Relaxed structures: ScHfIrCu

In ScHfIrCu, a fraction x of the Ir atoms was replaced by Co. Every composition used one cell of 16 atoms with 4 of these sites, and the atoms and the lattice relaxed.

ScHfIrCu (F-43m), relaxed in PBEsol (VASP):
{"group": "F-43m", "cell": {"a": 6.423}, "sites": [["Cu", "4c", 0.25, 0.25, 0.25], ["Hf", "4b", 0, 0, 0.5], ["Ir", "4d", 0.25, 0.25, 0.75], ["Sc", "4a", 0, 0, 0]]}

Sc2Hf2CoIrCu2 (P-4m2), relaxed in PBEsol (VASP):
{"group": "P-4m2", "cell": {"a": 4.49, "c": 6.372}, "sites": [["Co", "1b", 0.5, 0.5, 0], ["Cu", "1a", 0, 0, 0], ["Cu", "1c", 0.5, 0.5, 0.5], ["Hf", "2g", 0, 0.5, 0.7555], ["Ir", "1d", 0, 0, 0.5], ["Sc", "2g", 0, 0.5, 0.2449]]}

ScHfCoCu (F-43m), spin-polarized, relaxed in PBEsol (VASP):
{"group": "F-43m", "cell": {"a": 6.287}, "sites": [["Co", "4d", 0.25, 0.25, 0.75], ["Cu", "4c", 0.25, 0.25, 0.25], ["Hf", "4b", 0, 0, 0.5], ["Sc", "4a", 0, 0, 0]]}
